Relaxed structures: Y3ScIr4

Films of Y3ScIr4 with (110) faces were cut to different thicknesses. Each has the bulk's composition, and bare surfaces. The in-plane lattice was held at the bulk's, and all atoms relaxed.

The (110) surface of Y3ScIr4 (P4/mmm), 4.6 Å film, relaxed in r2SCAN:
16
Lattice="13.9516 0 0 0 4.6724 0 0 0 15.3161" pbc="T T F"
Y 3.595 2.336 6.349
Y 10.357 2.336 6.349
Y 0 2.336 6.351
Sc 6.976 2.336 6.502
Ir 5.411 0 6.721
Ir 8.541 0 6.721
Ir 1.817 0 6.78
Ir 12.134 0 6.78
Ir 1.817 2.336 8.536
Ir 12.134 2.336 8.536
Ir 5.411 2.336 8.595
Ir 8.541 2.336 8.595
Sc 6.976 0 8.814
Y 0 0 8.965
Y 3.595 0 8.967
Y 10.357 0 8.967

The (110) surface of Y3ScIr4 (P4/mmm), 4.6 Å film, relaxed in PBEsol:
16
Lattice="13.8356 0 0 0 4.6322 0 0 0 15.3161" pbc="T T F"
Y 0 2.316 6.345
Y 3.568 2.316 6.345
Y 10.268 2.316 6.345
Sc 6.918 2.316 6.494
Ir 5.358 0 6.745
Ir 8.477 0 6.745
Ir 1.803 0 6.814
Ir 12.033 0 6.814
Ir 1.803 2.316 8.502
Ir 12.033 2.316 8.502
Ir 5.358 2.316 8.571
Ir 8.477 2.316 8.571
Sc 6.918 0 8.822
Y 0 0 8.971
Y 3.568 0 8.971
Y 10.268 0 8.971

The (110) surface of Y3ScIr4 (P4/mmm), 6.9 Å film, relaxed in r2SCAN:
24
Lattice="13.9516 0 0 0 4.6724 0 0 0 17.6321" pbc="T T F"
Y 0 2.336 6.31
Y 3.566 2.336 6.288
Y 10.385 2.336 6.288
Ir 1.804 0 6.589
Ir 5.45 0 6.638
Ir 8.501 0 6.638
Ir 12.147 0 6.589
Sc 6.976 2.336 6.565
Y 0 0 8.816
Y 3.558 0 8.816
Sc 6.976 0 8.816
Y 10.394 0 8.816
Ir 1.793 2.336 8.816
Ir 5.37 2.336 8.816
Ir 8.582 2.336 8.816
Ir 12.158 2.336 8.816
Ir 1.804 0 11.044
Ir 5.45 0 10.994
Ir 8.501 0 10.994
Ir 12.147 0 11.044
Sc 6.976 2.336 11.068
Y 0 2.336 11.323
Y 3.566 2.336 11.344
Y 10.385 2.336 11.344

The (110) surface of Y3ScIr4 (P4/mmm), 6.9 Å film, relaxed in PBEsol:
24
Lattice="13.8356 0 0 0 4.6322 0 0 0 17.6321" pbc="T T F"
Y 0 2.316 6.339
Y 3.537 2.316 6.318
Y 10.299 2.316 6.318
Ir 1.789 0 6.621
Ir 12.047 0 6.621
Sc 6.918 2.316 6.585
Ir 5.401 0 6.66
Ir 8.435 0 6.66
Y 0 0 8.816
Y 3.527 0 8.816
Sc 6.918 0 8.816
Y 10.309 0 8.816
Ir 1.778 2.316 8.816
Ir 5.314 2.316 8.816
Ir 8.522 2.316 8.816
Ir 12.058 2.316 8.816
Ir 1.789 0 11.011
Ir 5.401 0 10.972
Ir 8.435 0 10.972
Ir 12.047 0 11.011
Sc 6.918 2.316 11.048
Y 0 2.316 11.293
Y 3.537 2.316 11.314
Y 10.299 2.316 11.314

The (110) surface of Y3ScIr4 (P4/mmm), 9.3 Å film, relaxed in r2SCAN:
32
Lattice="13.9516 0 0 0 4.6724 0 0 0 19.9482" pbc="T T F"
Y 0 2.336 6.245
Y 3.578 2.336 6.268
Y 10.374 2.336 6.268
Ir 1.808 0 6.577
Ir 12.144 0 6.577
Sc 6.976 2.336 6.576
Ir 5.457 0 6.683
Ir 8.494 0 6.683
Ir 1.778 2.336 8.683
Ir 12.173 2.336 8.683
Y 0 0 8.773
Y 3.538 0 8.786
Y 10.414 0 8.786
Ir 5.37 2.336 8.777
Ir 8.582 2.336 8.777
Sc 6.976 0 8.864
Sc 6.976 2.336 11.084
Ir 5.37 0 11.171
Ir 8.582 0 11.171
Y 0 2.336 11.175
Y 3.538 2.336 11.163
Y 10.414 2.336 11.163
Ir 1.778 0 11.265
Ir 12.173 0 11.265
Ir 5.457 2.336 13.265
Ir 8.494 2.336 13.265
Sc 6.976 0 13.373
Ir 1.808 2.336 13.372
Ir 12.144 2.336 13.372
Y 0 0 13.704
Y 3.578 0 13.68
Y 10.374 0 13.68

The (110) surface of Y3ScIr4 (P4/mmm), 9.3 Å film, relaxed in PBEsol:
32
Lattice="13.8356 0 0 0 4.6322 0 0 0 19.9482" pbc="T T F"
Y 0 2.316 6.283
Y 3.549 2.316 6.307
Y 10.287 2.316 6.307
Ir 1.791 0 6.623
Ir 12.045 0 6.623
Sc 6.918 2.316 6.599
Ir 5.406 0 6.719
Ir 8.43 0 6.719
Ir 1.762 2.316 8.69
Ir 12.073 2.316 8.69
Y 0 0 8.793
Y 3.507 0 8.805
Y 10.328 0 8.805
Ir 5.32 2.316 8.783
Ir 8.515 2.316 8.783
Sc 6.918 0 8.879
Y 3.507 2.316 11.144
Sc 6.918 2.316 11.069
Y 10.328 2.316 11.144
Ir 5.32 0 11.166
Ir 8.515 0 11.166
Y 0 2.316 11.155
Ir 1.762 0 11.258
Ir 12.073 0 11.258
Ir 5.406 2.316 13.229
Ir 8.43 2.316 13.229
Sc 6.918 0 13.35
Ir 1.791 2.316 13.325
Ir 12.045 2.316 13.325
Y 3.549 0 13.641
Y 10.287 0 13.641
Y 0 0 13.665

The (110) surface of Y3ScIr4 (P4/mmm), 11.6 Å film, relaxed in r2SCAN:
40
Lattice="13.9516 0 0 0 4.6724 0 0 0 22.2643" pbc="T T F"
Y 0 2.336 6.22
Y 3.597 2.336 6.266
Y 10.354 2.336 6.266
Ir 1.823 0 6.571
Ir 12.129 0 6.571
Sc 6.976 2.336 6.623
Ir 5.485 0 6.693
Ir 8.467 0 6.693
Y 0 0 8.726
Ir 1.78 2.336 8.686
Ir 12.171 2.336 8.686
Y 3.548 0 8.767
Y 10.404 0 8.767
Ir 5.373 2.336 8.832
Ir 8.578 2.336 8.832
Sc 6.976 0 8.891
Ir 1.758 0 11.132
Ir 5.376 0 11.132
Ir 8.575 0 11.132
Ir 12.194 0 11.132
Y 0 2.336 11.132
Y 3.522 2.336 11.132
Sc 6.976 2.336 11.132
Y 10.429 2.336 11.132
Sc 6.976 0 13.373
Ir 5.373 2.336 13.432
Ir 8.578 2.336 13.432
Y 0 0 13.538
Y 3.548 0 13.498
Y 10.404 0 13.498
Ir 1.78 2.336 13.579
Ir 12.171 2.336 13.579
Ir 5.485 0 15.571
Ir 8.467 0 15.571
Sc 6.976 2.336 15.642
Ir 1.823 0 15.693
Ir 12.129 0 15.693
Y 0 2.336 16.044
Y 3.597 2.336 15.998
Y 10.354 2.336 15.998

The (110) surface of Y3ScIr4 (P4/mmm), 11.6 Å film, relaxed in PBEsol:
40
Lattice="13.8356 0 0 0 4.6322 0 0 0 22.2643" pbc="T T F"
Y 0 2.316 6.271
Y 3.567 2.316 6.315
Y 10.268 2.316 6.315
Ir 1.806 0 6.629
Ir 12.03 0 6.629
Ir 5.428 0 6.74
Ir 8.408 0 6.74
Sc 6.918 2.316 6.656
Ir 1.765 2.316 8.704
Ir 12.071 2.316 8.704
Y 0 0 8.755
Y 3.517 0 8.795
Y 10.318 0 8.795
Ir 5.324 2.316 8.848
Ir 8.512 2.316 8.848
Sc 6.918 0 8.912
Ir 1.742 0 11.132
Ir 5.328 0 11.132
Ir 8.508 0 11.132
Ir 12.093 0 11.132
Y 0 2.316 11.132
Y 3.491 2.316 11.132
Sc 6.918 2.316 11.132
Y 10.345 2.316 11.132
Sc 6.918 0 13.352
Ir 5.324 2.316 13.417
Ir 8.512 2.316 13.417
Y 0 0 13.509
Y 3.517 0 13.469
Y 10.318 0 13.469
Ir 1.765 2.316 13.56
Ir 12.071 2.316 13.56
Ir 5.428 0 15.524
Ir 8.408 0 15.524
Ir 1.806 0 15.635
Ir 12.03 0 15.635
Sc 6.918 2.316 15.609
Y 3.567 2.316 15.949
Y 10.268 2.316 15.949
Y 0 2.316 15.993
